Crystal record: SiMoN2H4 (Amm2)

SiMoN2H4 was built from GeMoN2F4 (Cm; itself made from PNF2 by substitution) by replacing Ge by Si, then replacing F by H.

How was it computed?
rev-vdW-DF2: plane-wave DFT (VASP), gave the structure
HSE06@PBE: hybrid DFT (GPAW), at the rev-vdW-DF2 geometry
GLLB-SC: DFT with a model potential (GPAW), at the rev-vdW-DF2 geometry

Computing times, on virtual CPUs of a shared server
Method | k-points | One run
rev-vdW-DF2 (VASP) | 7×7×5 | not given
GLLB-SC (GPAW) | 7×7×5 | 1.7 min on 2 CPUs
HSE06@PBE (GPAW) | 4×4×3 | 2.1 min on 2 CPUs
One run is the wall time to compute the 8-atom cell from scratch, at fixed geometry with those k-points, plus any analysis of its bands, orbitals and charges, which differs between methods.

The cell's proportions changed by 72% as it relaxed. The HSE06@PBE k-mesh misses a band edge, which was reached by a step of 0.13 eV along the rev-vdW-DF2 bands.

Where are the atoms?
data_SiMoN2H4
_symmetry_space_group_name_H-M 'Amm2'
_symmetry_Int_Tables_number 38
_cell_length_a 6.032
_cell_length_b 9.064
_cell_length_c 3.174
_cell_angle_alpha 90
_cell_angle_beta 90
_cell_angle_gamma 90
loop_
_atom_site_label
_atom_site_fract_x
_atom_site_fract_y
_atom_site_fract_z
N1 0.2377 0 0.9682
H1 0.5 0.3562 0.0009
H2 0 0.3241 0.0111
Si1 0.5 0 0.7267
Mo1 0 0 0.3131

Si has 2 H at 1.49 and 2 N at 1.76 Å; Mo has 2 H at 1.71 and 2 N at 1.80 Å.

What does the calculation predict?
Property | Method and value
Band gap (eV) | rev-vdW-DF2 gives 1.41, HSE06@PBE gives 2.60, GLLB-SC gives 2.51
Volume per atom (Å³) | rev-vdW-DF2 gives 10.84
Harmonic-mean electron mass (m_e) | GLLB-SC gives 1.798
Harmonic-mean hole mass (m_e) | GLLB-SC gives 1.07

In rev-vdW-DF2 the gap is indirect; the valence edge is mainly N p and H s; the conduction edge is mainly Mo d and N p.